Relaxed structures: Pb4SeTe3

The amount of Sb in Pb4SeTe3 was varied, by putting it in place of one Te atom (site 2 of 2) in cells of 32 and 16 atoms. In each cell the atoms and the lattice relaxed.

Pb4SeTe3 (P4/mmm), relaxed in SCAN (VASP):
{"group": "P4/mmm", "cell": {"a": 4.537, "c": 12.853}, "sites": [["Pb", "1a", 0, 0, 0], ["Pb", "1b", 0, 0, 0.5], ["Pb", "2h", 0.5, 0.5, 0.2412], ["Se", "1c", 0.5, 0.5, 0], ["Te", "1d", 0.5, 0.5, 0.5], ["Te", "2g", 0, 0, 0.2486]]}

Sb substituting for Te (site 2 of 2) in Pb4SeTe3 (P4/mmm), 8.33% Sb, spin-polarized, relaxed in r2SCAN (VASP):
{"group": "I4/mmm", "cell": {"a": 9.101, "c": 25.831}, "sites": [["Pb", "4e", 0, 0, 0.1316], ["Pb", "4e", 0, 0, 0.3752], ["Pb", "8f", 0.25, 0.25, 0.25], ["Pb", "8g", 0, 0.5, 0.1297], ["Pb", "8h", 0.2472, 0.2472, 0.5], ["Sb", "2b", 0, 0, 0.5], ["Se", "4d", 0, 0.5, 0.25], ["Se", "4e", 0, 0, 0.2491], ["Te", "2a", 0, 0, 0], ["Te", "4c", 0, 0.5, 0], ["Te", "16m", 0.2499, 0.2499, 0.1255]]}

Sb substituting for Te (site 2 of 2) in Pb4SeTe3 (P4/mmm), 8.33% Sb, spin-polarized, relaxed in PBEsol (GPAW):
{"group": "I4/mmm", "cell": {"a": 8.958, "c": 25.397}, "sites": [["Pb", "4e", 0, 0, 0.1304], ["Pb", "4e", 0, 0, 0.3748], ["Pb", "8f", 0.25, 0.25, 0.25], ["Pb", "8g", 0, 0.5, 0.1294], ["Pb", "8h", 0.2468, 0.2468, 0.5], ["Sb", "2b", 0, 0, 0.5], ["Se", "4d", 0, 0.5, 0.25], ["Se", "4e", 0, 0, 0.2497], ["Te", "2a", 0, 0, 0], ["Te", "4c", 0, 0.5, 0], ["Te", "16m", 0.2498, 0.2498, 0.1254]]}

Sb substituting for Te (site 2 of 2) in Pb4SeTe3 (P4/mmm), 16.7% Sb, relaxed in r2SCAN (VASP):
{"group": "I4/mmm", "cell": {"a": 6.416, "c": 25.86}, "sites": [["Pb", "4c", 0, 0.5, 0], ["Pb", "4d", 0, 0.5, 0.25], ["Pb", "4e", 0, 0, 0.1312], ["Pb", "4e", 0, 0, 0.373], ["Sb", "2b", 0, 0, 0.5], ["Se", "4e", 0, 0, 0.2489], ["Te", "2a", 0, 0, 0], ["Te", "8g", 0, 0.5, 0.1253]]}

Sb substituting for Te (site 2 of 2) in Pb4SeTe3 (P4/mmm), 16.7% Sb, relaxed in PBEsol (GPAW):
{"group": "I4/mmm", "cell": {"a": 6.319, "c": 25.428}, "sites": [["Pb", "4c", 0, 0.5, 0], ["Pb", "4d", 0, 0.5, 0.25], ["Pb", "4e", 0, 0, 0.1305], ["Pb", "4e", 0, 0, 0.3728], ["Sb", "2b", 0, 0, 0.5], ["Se", "4e", 0, 0, 0.2493], ["Te", "2a", 0, 0, 0], ["Te", "8g", 0, 0.5, 0.1251]]}

Sb substituting for Te (site 2 of 2) in Pb4SeTe3 (P4/mmm), 16.7% Sb, relaxed in SCAN (VASP):
{"group": "I4/mmm", "cell": {"a": 6.378, "c": 25.72}, "sites": [["Pb", "4c", 0, 0.5, 0], ["Pb", "4d", 0, 0.5, 0.25], ["Pb", "4e", 0, 0, 0.1316], ["Pb", "4e", 0, 0, 0.3736], ["Sb", "2b", 0, 0, 0.5], ["Se", "4e", 0, 0, 0.2492], ["Te", "2a", 0, 0, 0], ["Te", "8g", 0, 0.5, 0.1254]]}
